Relaxed structures: Ta2WMoSe8

In Ta2WMoSe8, one Se atom in 16 (site 7 of 8) was replaced by S, As or Sb. All runs used one cell of 24 atoms, in which the atoms and the lattice relaxed.

S substituting for Se (site 7 of 8) in Ta2WMoSe8 (P1), 1 in 16, relaxed in r2SCAN+rVV10:
24
Lattice="-0.0024 -6.7487 -0.0002 1.2006 3.3746 -5.7225 12.0617 1.6919 5.5077" pbc="T T T"
Ta 4.169 -1.625 -4.074
Ta 4.167 1.628 -4.071
Se 2.367 -3.372 -3.463
Se 2.289 0.001 -3.49
Se 5.655 0.002 -2.786
Se 5.574 3.375 -2.792
Mo 3.587 -0.001 -1.297
Mo 3.568 -3.37 -1.211
Se 1.776 -5.081 -0.64
Se 1.776 -1.664 -0.64
Se 8.267 -3.346 -0.244
Se 8.271 -0.02 -0.244
Se 4.98 -1.667 0.033
Se 4.981 1.668 0.029
Se 11.461 -0.02 0.419
Se 11.463 3.4 0.419
W 9.675 1.691 1.003
W 9.652 -1.684 1.119
Se 7.667 -5.059 2.574
S 7.744 -1.683 2.592
Se 10.881 1.69 3.245
Se 10.997 -1.684 3.281
Ta 9.077 -3.291 3.827
Ta 9.077 -0.076 3.829

S substituting for Se (site 7 of 8) in Ta2WMoSe8 (P1), 1 in 16, relaxed in rVV10:
24
Lattice="-0.0036 -6.842 -0.0003 1.2192 3.4214 -5.8065 12.1047 1.7174 5.5593" pbc="T T T"
Ta 4.201 -1.701 -4.158
Ta 4.2 1.705 -4.159
Se 2.337 -3.418 -3.538
Se 2.327 0.002 -3.541
Se 5.667 0.003 -2.841
Se 5.659 3.421 -2.842
Mo 3.594 -3.413 -1.273
Mo 3.598 -0.004 -1.283
Se 1.759 -5.132 -0.663
Se 1.755 -1.704 -0.664
Se 8.278 -3.395 -0.268
Se 8.281 -0.014 -0.268
Se 5.036 -1.707 0.025
Se 5.033 1.709 0.02
Se 11.535 -0.015 0.408
Se 11.537 3.445 0.409
W 9.713 1.716 1.009
W 9.692 -1.705 1.112
Se 7.663 -5.126 2.595
S 7.764 -1.705 2.614
Se 11.055 -1.706 3.312
Se 10.948 1.715 3.283
Ta 9.105 -3.343 3.87
Ta 9.106 -0.067 3.871

As substituting for Se (site 7 of 8) in Ta2WMoSe8 (P1), 1 in 16, relaxed in r2SCAN+rVV10:
24
Lattice="-0.0046 -6.7735 -0.0005 1.2145 3.3871 -5.7278 12.0796 1.7021 5.4894" pbc="T T T"
Ta 4.181 -1.628 -4.073
Ta 4.18 1.631 -4.072
Se 2.385 -3.384 -3.466
Se 2.304 0.002 -3.493
Se 5.666 0.003 -2.783
Se 5.583 3.386 -2.789
Mo 3.597 0.001 -1.295
Mo 3.575 -3.385 -1.206
Se 1.786 -5.1 -0.639
Se 1.788 -1.669 -0.639
Se 8.321 -3.366 -0.269
Se 8.326 -0.003 -0.269
Se 4.984 -1.673 0.039
Se 4.986 1.673 0.035
Se 11.484 -0.006 0.394
Se 11.488 3.406 0.395
W 9.703 1.702 1.022
W 9.674 -1.687 1.117
As 7.587 -1.683 2.536
Se 7.679 -5.073 2.55
Se 10.944 1.7 3.23
Se 11.029 -1.687 3.256
Ta 9.111 -3.316 3.775
Ta 9.113 -0.056 3.778

As substituting for Se (site 7 of 8) in Ta2WMoSe8 (P1), 1 in 16, relaxed in rVV10:
24
Lattice="-0.0055 -6.8659 -0.0007 1.2257 3.4333 -5.8129 12.1193 1.7271 5.5567" pbc="T T T"
Ta 4.205 -1.707 -4.158
Ta 4.202 1.713 -4.158
Se 2.344 -3.427 -3.537
Se 2.337 0.004 -3.537
Se 5.667 0.005 -2.837
Se 5.662 3.433 -2.838
Mo 3.596 -3.428 -1.267
Mo 3.601 0.001 -1.274
Se 1.762 -5.148 -0.658
Se 1.762 -1.709 -0.659
Se 8.329 -3.412 -0.282
Se 8.33 -0.004 -0.283
Se 5.035 -1.713 0.033
Se 5.037 1.717 0.028
Se 11.556 -0.009 0.396
Se 11.558 3.456 0.397
W 9.743 1.723 1.022
W 9.704 -1.708 1.13
Se 7.688 -5.141 2.584
As 7.573 -1.708 2.566
Se 11.094 -1.71 3.301
Se 11.002 1.723 3.278
Ta 9.142 -3.355 3.836
Ta 9.146 -0.062 3.836

Sb substituting for Se (site 7 of 8) in Ta2WMoSe8 (P1), 1 in 16, relaxed in r2SCAN+rVV10:
24
Lattice="-0.0096 -6.7136 -0.0015 1.1974 3.3572 -5.7195 12.3309 1.6972 5.5764" pbc="T T T"
Ta 4.184 -1.619 -4.072
Ta 4.187 1.611 -4.07
Se 2.377 -3.358 -3.455
Se 2.301 -0.002 -3.482
Se 5.678 -0.006 -2.778
Se 5.596 3.35 -2.784
Mo 3.607 -0.002 -1.292
Mo 3.583 -3.366 -1.201
Se 1.785 -5.057 -0.634
Se 1.791 -1.659 -0.632
Se 8.54 -3.331 -0.177
Se 8.546 0.025 -0.178
Se 5 -1.665 0.036
Se 5.014 1.652 0.041
Se 11.749 -0.007 0.492
Se 11.754 3.405 0.493
W 9.952 1.701 1.085
W 9.937 -1.655 1.202
Sb 7.46 -1.647 2.532
Se 7.921 -5.009 2.628
Se 11.293 -1.658 3.346
Se 11.181 1.698 3.335
Ta 9.392 -3.246 3.914
Ta 9.395 -0.066 3.916

Sb substituting for Se (site 7 of 8) in Ta2WMoSe8 (P1), 1 in 16, relaxed in rVV10:
24
Lattice="-0.0008 -6.8063 0.0003 1.2112 3.4035 -5.7973 12.4004 1.7027 5.6266" pbc="T T T"
Ta 4.226 -1.695 -4.157
Ta 4.222 1.698 -4.143
Se 2.357 -3.401 -3.52
Se 2.349 0 -3.522
Se 5.69 -0.001 -2.821
Se 5.684 3.406 -2.822
Mo 3.62 -3.414 -1.256
Mo 3.622 0.012 -1.263
Se 1.77 -5.105 -0.652
Se 1.783 -1.698 -0.65
Se 8.58 -3.402 -0.201
Se 8.581 0.001 -0.2
Se 5.06 -1.7 0.032
Se 5.082 1.701 0.04
Se 11.849 -0.027 0.482
Se 11.85 3.431 0.482
W 10.013 1.703 1.085
W 10.006 -1.701 1.205
Sb 7.464 -1.701 2.544
Se 7.952 -5.104 2.646
Se 11.392 -1.701 3.379
Se 11.271 1.701 3.369
Ta 9.454 -3.313 3.949
Ta 9.454 -0.09 3.949
